Relaxed structures: K2Au4AsP

The As and P atoms of K2Au4AsP were arranged in different patterns on the sites that they share. All patterns used one cell of 24 atoms with 6 of these sites, and the atoms and the lattice relaxed.

K2Au4AsP (C2), I-4 order, relaxed in PBEsol (GPAW):
{"group": "C2", "cell": {"a": 8.035, "b": 15.348, "c": 5.685, "beta": 134.94}, "sites": [["As", "2b", 0, 0.75, 0.5], ["Au", "4c", 0.0215, 0.62, 0.7712], ["Au", "4c", 0.2497, 0.8801, 0.7282], ["K", "2a", 0, 0.9998, 0], ["K", "2b", 0, 0.2499, 0.5], ["P", "2a", 0, 0.5, 0]]}

K2Au4AsP (C2), C2 order, relaxed in PBEsol (GPAW):
{"group": "C2", "cell": {"a": 7.816, "b": 15.303, "c": 13.038, "beta": 107.4}, "sites": [["As", "2b", 0, 0.8408, 0.5], ["As", "4c", 0.1744, 0.0871, 0.3209], ["Au", "4c", 0.0036, 0.2172, 0.7517], ["Au", "4c", 0.0866, 0.4551, 0.9191], ["Au", "4c", 0.1046, 0.9678, 0.4244], ["Au", "4c", 0.1511, 0.714, 0.5976], ["Au", "4c", 0.1685, 0.7017, 0.0793], ["Au", "4c", 0.2301, 0.9497, 0.2391], ["K", "2a", 0, 0.079, 0], ["K", "2b", 0, 0.3335, 0.5], ["K", "4c", 0.1671, 0.5816, 0.3274], ["K", "4c", 0.1693, 0.829, 0.8404], ["P", "2a", 0, 0.5784, 0], ["P", "4c", 0.1821, 0.3309, 0.8444]]}
